Computed properties of Sn2Mo2S7Se (Pm)

The starting structure is that of MoS2 (P6_3/mmc), with 1/2 of the Mo replaced by Sn and 1/8 of the S replaced by Se in one ordered arrangement.

We optimised the atoms and lattice with plane-wave PBE+D3(BJ) in VASP, keeping the symmetry.

Computing times, on virtual CPUs of a shared server
Method | k-points | One run
PBE+D3(BJ) (VASP) | 5×9×3 | 3.1 min on 2 CPUs
r2SCAN+rVV10 (VASP) | 5×9×3 | 4.4 min on 4 CPUs
One run is the wall time to compute the 12-atom cell from scratch, at fixed geometry with those k-points, plus any analysis of its bands, orbitals and charges, which differs between methods.

The density of states is a broadened average over interpolated bands, and can be 20% or more from the value at the Fermi level itself. The formation energy's elemental references include the S8 molecule. The k-mesh alone can make changes of about 3% in the density of states, so its trend here is hardly resolved.

Method | Formation energy (eV/atom) | Volume per atom (Å³) | Density of states within 0.4 eV of E_F (states/eV per atom)
PBE+D3(BJ) | −0.431 | 20.19 | 0.35

It has no band gap in PBE+D3(BJ), and the states at the Fermi level are mainly Mo d and S p.

data_Sn2Mo2S7Se
_symmetry_space_group_name_H-M 'Pm'
_symmetry_Int_Tables_number 6
_cell_length_a 6.579
_cell_length_b 3.401
_cell_length_c 10.83
_cell_angle_alpha 90
_cell_angle_beta 90.93
_cell_angle_gamma 90
loop_
_atom_site_label
_atom_site_fract_x
_atom_site_fract_y
_atom_site_fract_z
S1 0.1664 0.5 0.3839
S2 0.1506 0.5 0.1062
S3 0.8493 0.5 0.8937
S4 0.5836 0 0.3711
S5 0.4133 0 0.631
S6 0.5557 0 0.0942
S7 0.4423 0 0.9092
Se1 0.8368 0.5 0.6048
Mo1 0.7043 0 0.7618
Mo2 0.2928 0 0.2412
Sn1 0.18 0.5 0.7519
Sn2 0.8249 0.5 0.2509